Crystal record: C8H7BrS2 (P-1)

C8H7BrS2 was built from C8H7BrO2 (P-1) by replacing O by S.

Method
The geometry is from HSE06+D3 (VASP, 520 eV cutoff) under symmetry constraints. Values from r2SCAN+D3(BJ) (our DFT code) follow a separate relaxation.

Computing times, on virtual CPUs of a shared AMD EPYC server
Method | k-points | One run
HSE06+D3 (VASP) | 2×2×2 | not given
r2SCAN+D3(BJ) (our DFT code) | 4×3×3 | 88 s on 1 CPU
r2SCAN+D3(BJ)-ATM (our DFT code) | 4×3×3 | 44 s on 1 CPU
TASK (VASP) | 4×3×3 | not given
DD-r2SCANH (VASP) | 2×2×2 | not given
One run is the wall time to compute the 36-atom cell from scratch, at fixed geometry with those k-points, plus any analysis of its bands, orbitals and charges, which differs between methods. One run of DD-r2SCANH (VASP) leaves out the run for its permittivity. Semilocal runs correct the energies, forces and stresses of HSE06+D3 (VASP) for a coarse k-mesh, and a single run's time leaves them out.

The cell's proportions changed by 23% as it relaxed. The formation energy's elemental references include the Br2 molecule, diamond-cubic C and the S8 molecule. HSE06+D3 (VASP): In tests on layered crystals, this functional mostly had a layer's own lattice within 1%, but put the layers 2 to 3% too far apart. The HSE06+D3 k-mesh is coarse, which can put its gap about 0.05 eV off.

Properties
Band gap (eV): HSE06+D3 gives 2.24, r2SCAN+D3(BJ) gives 1.37
Formation energy (eV/atom): r2SCAN+D3(BJ) gives −0.031
Volume per atom (Å³): HSE06+D3 gives 12.67, r2SCAN+D3(BJ) gives 12.01

In HSE06+D3 the gap is direct; the valence edge is mainly S p and C p; the conduction edge is mainly C p and S p. The hybrid DD-r2SCANH in the program VASP disagrees on the band gap, giving 3.35 eV. The machine-learned potential MACE-MPA-0+D3(BJ) has no result, as it relaxes the crystal to another structure.

Stability
At 0 K, rVV10 in our DFT code finds no imaginary vibration at the zone centre.

Structure
The crystal is triclinic, P-1 (No. 2), with a = 7.499 Å, b = 7.745 Å, c = 8.314 Å, α = 76.9°, β = 88.9°, γ = 76.0°. Its sites are H 2i (0.221, 0.158, 0.721), 2i (0.362, 0.219, 0.259), 2i (0.371, 0.509, 0.073), 2i (0.216, 0.784, 0.462), 2i (0.905, 0.315, 0.137), 2i (0.733, 0.254, 0.272), 2i (0.037, 0.791, 0.653); C 2i (0.239, 0.493, 0.533), 2i (0.281, 0.331, 0.470), 2i (0.331, 0.343, 0.306), 2i (0.338, 0.506, 0.200), 2i (0.294, 0.664, 0.259), 2i (0.248, 0.657, 0.421), 2i (0.185, 0.507, 0.700), 2i (0.857, 0.307, 0.262); S 2i (0.168, 0.339, 0.856), 2i (0.272, 0.112, 0.572); Br 2i (0.294, 0.890, 0.114).